Crystal record: WCrSi3C5 (P3m1)

WCrSi3C5 was derived from WTiSi3C5 (P3m1; itself made from SiC by substitution) by replacing Ti by Cr.

Method
VASP relaxed the cell in r2SCAN, with PBE PAW potentials (C, Si, Cr, W_sv), a 520 eV cutoff, Gaussian smearing of 0.1 eV. A copy was also relaxed with PBEsol (VASP) and the machine-learned potential PET-OMat-S.

Computing times, on virtual CPUs of a shared AMD EPYC server
Method | k-points | One run
r2SCAN (VASP) | 11×11×2 | not given
r2SCAN (GPAW) | 11×11×2 | 5.9 min on 6 CPUs
PBEsol (VASP) | 11×11×2 | not given
PET-OMat-S | n/a | under 1 s on 1 CPU
PBEsol+DMFT (w2dynamics) | 14×14×4 | not given
One run is the wall time to compute the 10-atom cell from scratch, at fixed geometry with those k-points, plus any analysis of its bands, orbitals and charges, which differs between methods. DMFT's k-points and times are for primitive cells, which can have fewer atoms, and one run covers its bands and all the iterations of its loop.

r2SCAN tends to overstate a metal's moments. The formation energy's elemental references include diamond-cubic C. The density of states is a broadened average over interpolated bands, and can be 20% or more from the value at the Fermi level itself. The spins were started parallel, and another order may lie lower.

Properties
Property | r2SCAN | PBEsol | PET-OMat-S
Formation energy (eV/atom) | 0.092 | 0.182 | 0.156
Spin moment per atom (μB) | 0.18 | 0.14 | n/a
Volume per atom (Å³) | 11.12 | 10.94 | 11.16
Bulk modulus (GPa) | n/a | n/a | 187
Density of states at E_F (states/eV per atom) | 0.23 | 0.36 | n/a

It has no band gap in r2SCAN, and the states at the Fermi level are mainly W d and Cr d. Dynamical mean-field theory (PBEsol+DMFT in w2dynamics; U = 4.5 eV and J = 0.7 eV on Cr d) describes the paramagnet at 600 K. Such results depend on U and J. The paramagnet is a metal whose quasiparticles are damped, so its mass enhancement is rough. It has a mass enhancement of 3.1 and unscreened d moments of up to 1.4 μB.

Stability
At 0 K, PET-OMat-S finds no imaginary vibration in a supercell of 40 atoms. In r2SCAN it is unstable against its elements.

Structure
The crystal is trigonal (P3m1). Its primitive cell in extended XYZ format, in Å:
10
Lattice="3.1072 0 0 -1.5536 2.6909 0 0 0 13.3007" pbc="T T T"
C 0 0 12.452
C 1.554 0.897 4.708
C 0 1.794 2.197
C 0 0 7.22
C 0 1.794 9.974
Si 0 0 5.318
Si 0 0 10.501
Si 1.554 0.897 2.795
Cr 0 1.794 7.934
W 0 1.794 0.081